Computed properties of Pb3VO5 (I4/mcm)

This crystal was modelled from Ba3TiO5 (I4/mcm) by replacing Ba by Pb, then replacing Ti by V.

Structure relaxed by PBEsol in the program Quantum ESPRESSO. Relaxed separately: the machine-learned potential SevenNet-l3i5.

Computing times, on virtual CPUs of a shared server
Method | k-points | One run
PBEsol (Quantum ESPRESSO) | 6×6×6 | 5.4 min on 8 CPUs
SevenNet-l3i5 | n/a | under 1 s on 1 CPU
One run is the wall time to compute the 18-atom cell from scratch, at fixed geometry with those k-points, plus any analysis of its bands, orbitals and charges, which differs between methods.

A machine-learned potential finds that this structure, once disturbed, distorts and gains at least 82 meV per atom. The density of states is a broadened average over interpolated bands, and can be 20% or more from the value at the Fermi level itself. The orbitals' densities at the program's own Fermi level add up to more than the PBEsol density of states. Two such values in three are over 10% too low, and some by half.

Method | Formation energy (eV/atom) | Volume per atom (Å³) | Density of states within 0.4 eV of E_F (states/eV per atom)
PBEsol | −1.518 | 15.86 | 0.22
SevenNet-l3i5 | n/a | 15.99 | n/a

It has no band gap in PBEsol, and the states at the Fermi level are mainly Pb p and V d.

At 0 K, SevenNet-l3i5 finds it unstable, with imaginary vibration at the zone centre (down to 173i cm⁻¹).

The crystal is tetragonal (I4/mcm). Its primitive cell in POSCAR format:
Pb3VO5
1.0
-3.349 3.349 6.3641
3.349 -3.349 6.3641
3.349 3.349 -6.3641
O V Pb
10 2 6
Direct
0.8187 0.3187 0.7961
0.1813 0.6813 0.2039
0.5226 0.0226 0.2039
0.3187 0.5226 0.5
0.9774 0.1813 0.5
0.4774 0.9774 0.7961
0.6813 0.4774 0.5
0.0226 0.8187 0.5
0 0 0
0.5 0.5 0
0.75 0.25 0.5
0.25 0.75 0.5
0.25 0.25 0
0.75 0.75 0
0.1987 0.6987 0.8975
0.8013 0.3013 0.1025
0.6987 0.8013 0.5
0.3013 0.1987 0.5